Relaxed structures: Au3In

Films of Au3In with (100) faces were cut to different thicknesses. Each has the bulk's composition, and bare surfaces. The in-plane lattice was held at the bulk's, and all atoms relaxed.

Au3In (Pmmn), relaxed in PBE (GPAW):
{"group": "Pmmn", "origin": 2, "cell": {"a": 4.799, "b": 6.042, "c": 5.253}, "sites": [["Au", "2b", 0.25, 0.75, 0.3353], ["Au", "4e", 0.25, 0.5017, 0.8336], ["In", "2a", 0.25, 0.25, 0.3302]]}

The (100) surface of Au3In (Pmmn), 4.8 Å film, relaxed in PBE (GPAW):
8
Lattice="6.0433 0 0 0 5.253 0 0 0 15.3932" pbc="T T F"
In 3.022 1.688 6.429
Au 1.462 4.358 6.415
Au 4.581 4.358 6.415
Au 0 1.757 6.511
Au 3.022 3.496 8.883
Au 1.559 0.895 8.978
Au 4.484 0.895 8.978
In 0 3.565 8.964

The (100) surface of Au3In (Pmmn), 7.2 Å film, relaxed in PBE (GPAW):
12
Lattice="6.0433 0 0 0 5.253 0 0 0 17.7864" pbc="T T F"
In 3.022 1.731 6.294
Au 0 1.758 6.411
Au 1.473 4.369 6.454
Au 4.571 4.369 6.454
Au 1.557 0.905 8.893
Au 4.487 0.905 8.893
In 0 3.504 8.893
Au 3.022 3.495 8.893
Au 1.473 4.369 11.332
Au 4.571 4.369 11.332
Au 0 1.758 11.375
In 3.022 1.731 11.492

The (100) surface of Au3In (Pmmn), 9.6 Å film, relaxed in PBE (GPAW):
16
Lattice="6.0433 0 0 0 5.253 0 0 0 20.1796" pbc="T T F"
In 3.022 1.787 6.243
Au 0 1.794 6.446
Au 1.487 4.42 6.443
Au 4.556 4.42 6.443
Au 3.022 3.454 8.835
Au 1.543 0.884 8.9
Au 4.5 0.884 8.9
In 0 3.514 8.85
In 3.022 1.739 11.329
Au 0 1.799 11.344
Au 1.478 4.369 11.28
Au 4.565 4.369 11.28
Au 1.535 0.833 13.736
Au 4.509 0.833 13.736
Au 3.022 3.459 13.734
In 0 3.466 13.937
